Crystal record: Ag5Cd2 (P-1)

Ag5Cd2 was derived from Ag5Al2 (P-1) by replacing Al by Zn, then replacing Zn by Cd.

VASP relaxed the cell in r2SCAN, with PBE PAW potentials (Ag, Cd), a 450 eV cutoff, Gaussian smearing of 0.1 eV. A copy was also relaxed with PBEsol (VASP) and the machine-learned potential PET-MAD-S 1.6.

Computing times, on virtual CPUs of a shared Intel Xeon server
Method | k-points | One run
r2SCAN (VASP) | 8×8×7 | not given
r2SCAN (GPAW) | 8×8×7 | 7.9 min on 8 CPUs
PBEsol (VASP) | 8×8×7 | not given
PET-MAD-S 1.6 | n/a | under 1 s on 1 CPU
One run is the wall time to compute the 7-atom cell from scratch, at fixed geometry with those k-points, plus any analysis of its bands, orbitals and charges, which differs between methods.

The density of states is a broadened average over interpolated bands, and can be 20% or more from the value at the Fermi level itself.

The crystal is triclinic (P-1). Its primitive cell in extended XYZ format, in Å:
7
Lattice="5.062 0.2452 -0.0856 -1.1213 4.9832 0.0083 -0.6943 -1.0434 4.9886" pbc="T T T"
Cd 0.703 3.591 3.524
Cd 2.544 0.594 1.387
Ag 0 0 0
Ag 0.004 0.851 2.844
Ag 3.242 3.334 2.067
Ag 0.69 2.76 0.681
Ag 2.556 1.425 4.23

Property | Method and value
Formation energy (eV/atom) | r2SCAN gives −0.043, PBEsol gives −0.052, PET-MAD-S 1.6 gives −0.032
Volume per atom (Å³) | r2SCAN gives 18.12, PBEsol gives 17.47, PET-MAD-S 1.6 gives 18.27
Bulk modulus (GPa) | PET-MAD-S 1.6 gives 76
Density of states at E_F (states/eV per atom) | r2SCAN gives 0.28, PBEsol gives 0.29

It has no band gap in r2SCAN.

At 0 K, PET-MAD-S 1.6 finds no imaginary vibration in a supercell of 56 atoms.